Relaxed structures: CaPtP

Films of CaPtP with (11-20) faces were cut to different thicknesses. Each has the bulk's composition, and bare surfaces. Indices refer to the conventional cell of the ordered crystal (P-6m2). The in-plane lattice was held at the bulk's, and all atoms relaxed.

The (11-20) surface of CaPtP (P-6m2), 4.0 Å film, relaxed in r2SCAN:
6
Lattice="4.244 0 0 0 6.9884 0 0 0 15.0097" pbc="T T F"
P 2.122 6.124 6.153
Ca 0 3.188 6.599
Pt 2.122 1.17 7.123
Pt 2.122 4.664 7.886
Ca 0 6.682 8.411
P 2.122 2.63 8.857

The (11-20) surface of CaPtP (P-6m2), 4.0 Å film, relaxed in PBEsol:
6
Lattice="4.1875 0 0 0 6.9618 0 0 0 15.0097" pbc="T T F"
P 2.094 6.117 6.138
Ca 0 3.157 6.611
Pt 2.094 1.169 7.143
Pt 2.094 4.65 7.866
Ca 0 6.638 8.399
P 2.094 2.636 8.872

The (11-20) surface of CaPtP (P-6m2), 10.0 Å film, relaxed in r2SCAN:
15
Lattice="4.244 0 0 0 6.9884 0 0 0 21.0388" pbc="T T F"
P 2.122 5.765 6.276
Ca 0 3.412 6.535
Pt 2.122 1.015 6.866
Pt 2.122 4.786 8.368
Ca 0 6.976 8.519
P 2.122 2.491 8.602
Pt 2.122 1.147 10.519
Ca 0 3.578 10.519
P 2.122 5.788 10.519
P 2.122 2.491 12.437
Ca 0 6.976 12.519
Pt 2.122 4.786 12.671
Pt 2.122 1.015 14.173
Ca 0 3.412 14.504
P 2.122 5.765 14.763

The (11-20) surface of CaPtP (P-6m2), 10.0 Å film, relaxed in PBEsol:
15
Lattice="4.1875 0 0 0 6.9618 0 0 0 21.0388" pbc="T T F"
P 2.094 5.74 6.289
Ca 0 3.385 6.569
Pt 2.094 1.004 6.883
Pt 2.094 4.775 8.382
Ca 0 6.955 8.541
P 2.094 2.485 8.611
Pt 2.094 1.149 10.519
Ca 0 3.568 10.519
P 2.094 5.771 10.519
P 2.094 2.485 12.428
Ca 0 6.955 12.498
Pt 2.094 4.775 12.656
Pt 2.094 1.004 14.156
Ca 0 3.385 14.47
P 2.094 5.74 14.75

The (11-20) surface of CaPtP (P-6m2), 16.1 Å film, relaxed in r2SCAN:
24
Lattice="4.244 0 0 0 6.9884 0 0 0 27.0679" pbc="T T F"
P 2.122 5.863 6.364
Ca 0 3.5 6.536
Pt 2.122 1.155 6.747
Pt 2.122 4.732 8.358
Ca 0 6.987 8.47
P 2.122 2.418 8.614
Pt 2.122 1.116 10.528
Ca 0 3.494 10.528
P 2.122 5.765 10.492
P 2.122 2.305 12.52
Pt 2.122 4.63 12.539
Ca 0 6.955 12.512
Pt 2.122 1.136 14.529
P 2.122 5.799 14.548
Ca 0 3.461 14.556
Ca 0 -0.001 16.54
Pt 2.122 4.61 16.54
P 2.122 2.27 16.575
P 2.122 5.912 18.453
Ca 0 3.492 18.598
Pt 2.122 1.237 18.71
Pt 2.122 4.649 20.321
Ca 0 0.006 20.532
P 2.122 2.368 20.704

The (11-20) surface of CaPtP (P-6m2), 16.1 Å film, relaxed in PBEsol:
24
Lattice="4.1875 0 0 0 6.9618 0 0 0 27.0679" pbc="T T F"
P 2.094 5.832 6.374
Ca 0 3.466 6.565
Pt 2.094 1.138 6.769
Pt 2.094 4.725 8.379
Ca 0 0.006 8.494
P 2.094 2.417 8.626
Pt 2.094 1.118 10.534
Ca 0 3.487 10.533
P 2.094 5.747 10.506
P 2.094 2.295 12.527
Pt 2.094 4.612 12.541
Ca 0 6.929 12.514
Pt 2.094 1.131 14.526
P 2.094 5.776 14.541
Ca 0 3.448 14.553
Ca 0 0.006 16.535
Pt 2.094 4.599 16.533
P 2.094 2.266 16.562
P 2.094 5.898 18.442
Ca 0 3.487 18.574
Pt 2.094 1.244 18.689
Pt 2.094 4.619 20.299
Ca 0 6.947 20.503
P 2.094 2.351 20.694

The (11-20) surface of CaPtP (P-6m2), 22.1 Å film, relaxed in r2SCAN:
33
Lattice="4.244 0 0 0 6.9884 0 0 0 33.097" pbc="T T F"
P 2.122 5.896 6.319
Ca 0 3.504 6.504
Pt 2.122 1.175 6.737
Pt 2.122 4.766 8.314
Ca 0 0.022 8.456
P 2.122 2.458 8.595
Pt 2.122 1.132 10.497
Ca 0 3.508 10.511
P 2.122 5.774 10.478
P 2.122 2.292 12.515
Pt 2.122 4.622 12.505
Ca 0 6.955 12.498
Pt 2.122 1.124 14.528
Ca 0 3.458 14.535
P 2.122 5.776 14.522
P 2.122 2.298 16.548
Pt 2.122 4.626 16.548
Ca 0 6.952 16.548
Pt 2.122 1.124 18.569
Ca 0 3.458 18.562
P 2.122 5.776 18.575
P 2.122 2.292 20.582
Pt 2.122 4.622 20.592
Ca 0 6.955 20.599
Pt 2.122 1.132 22.6
Ca 0 3.508 22.586
P 2.122 5.774 22.619
P 2.122 2.458 24.502
Ca 0 0.022 24.641
Pt 2.122 4.766 24.783
Pt 2.122 1.175 26.36
Ca 0 3.504 26.593
P 2.122 5.896 26.778

The (11-20) surface of CaPtP (P-6m2), 22.1 Å film, relaxed in PBEsol:
33
Lattice="4.1875 0 0 0 6.9618 0 0 0 33.097" pbc="T T F"
P 2.094 5.797 6.307
Ca 0 3.427 6.564
Pt 2.094 1.073 6.828
Pt 2.094 4.778 8.372
Ca 0 0.009 8.518
P 2.094 2.471 8.613
Pt 2.094 1.132 10.512
Ca 0 3.499 10.533
P 2.094 5.759 10.527
P 2.094 2.289 12.523
Pt 2.094 4.6 12.533
Ca 0 6.936 12.524
Pt 2.094 1.149 14.549
Ca 0 3.469 14.548
P 2.094 5.788 14.515
Ca 0 0.013 16.548
P 2.094 2.347 16.548
Pt 2.094 4.676 16.548
Pt 2.094 1.149 18.548
Ca 0 3.469 18.548
P 2.094 5.788 18.582
P 2.094 2.289 20.574
Pt 2.094 4.6 20.564
Ca 0 6.936 20.573
Pt 2.094 1.132 22.585
Ca 0 3.499 22.563
P 2.094 5.759 22.57
P 2.094 2.471 24.484
Ca 0 0.009 24.579
Pt 2.094 4.778 24.725
Pt 2.094 1.073 26.269
Ca 0 3.427 26.533
P 2.094 5.797 26.79
